Orthorhombic Zr2Ag2Ga3Sn from first principles

Zr2Ag2Ga3Sn was modelled from ZrAgIn2 (P4/mmm) by replacing 25% of the In by Sn in an ordered pattern, then replacing In by Ga.

We optimised the atoms and lattice with plane-wave r2SCAN in our DFT code, keeping the symmetry. For comparison we relaxed it with PBEsol (our DFT code), the machine-learned potential SevenNet-0 and the hybrid HISS (our DFT code).

Computing times, on virtual CPUs of a shared AMD EPYC server
Method | k-points | One run
r2SCAN (our DFT code) | 9×9×9 | 2.3 min on 1 CPU
r2SCAN (VASP) | 9×9×9 | not given
PBEsol (our DFT code) | 9×9×9 | 87 s on 1 CPU
r2SCAN+SOC (our DFT code) | 9×9×9 | 3.1 min on 4 CPUs
rMS-RPBEl (VASP) | 9×9×9 | not given
HSE06 (our DFT code) | 7×7×7 | 66 s on 8 CPUs
HISS (our DFT code) | 7×7×7 | 75 s on 8 CPUs
SevenNet-0 | n/a | under 1 s on 1 CPU
One run is the wall time to compute the 8-atom cell from scratch, at fixed geometry with those k-points, plus any analysis of its bands, orbitals and charges, which differs between methods.

HISS tends to make a metal's bands too wide and its moments too large, so a GGA is often nearer to measurement. HISS is a doubly range-separated hybrid on PBE, with exact exchange only at middle range. The density of states is a broadened average over interpolated bands, and can be 20% or more from the value at the Fermi level itself.

{"space_group": "Fmmm (No. 69)", "abc_angstrom": [8.073, 8.479, 8.617], "angles": [90, 90, 90], "sites": [["Zr", "8d", 0.25, 0, 0.25], ["Ag", "8e", 0.25, 0.25, 0], ["Sn", "4b", 0, 0, 0.5], ["Ga", "4a", 0, 0, 0], ["Ga", "8c", 0, 0.25, 0.25]]}

Property | Method and value
Formation energy (eV/atom) | r2SCAN gives −0.361, PBEsol gives −0.414, SevenNet-0 gives −0.356
Volume per atom (Å³) | r2SCAN gives 18.43, PBEsol gives 17.97, SevenNet-0 gives 19.00, HISS gives 18.35
Bulk modulus (GPa) | PBEsol gives 113, SevenNet-0 gives 92
Density of states at E_F (states/eV per atom) | r2SCAN gives 0.35, PBEsol gives 0.38, HISS gives 0.28
Shear modulus (GPa) | PBEsol gives 55, SevenNet-0 gives 26
Debye temperature from elasticity (K) | PBEsol gives 326, SevenNet-0 gives 226

It has no band gap in r2SCAN. It has none in HSE06 or HISS either.

At 0 K, SevenNet-0 finds a vibration that is very soft or unstable.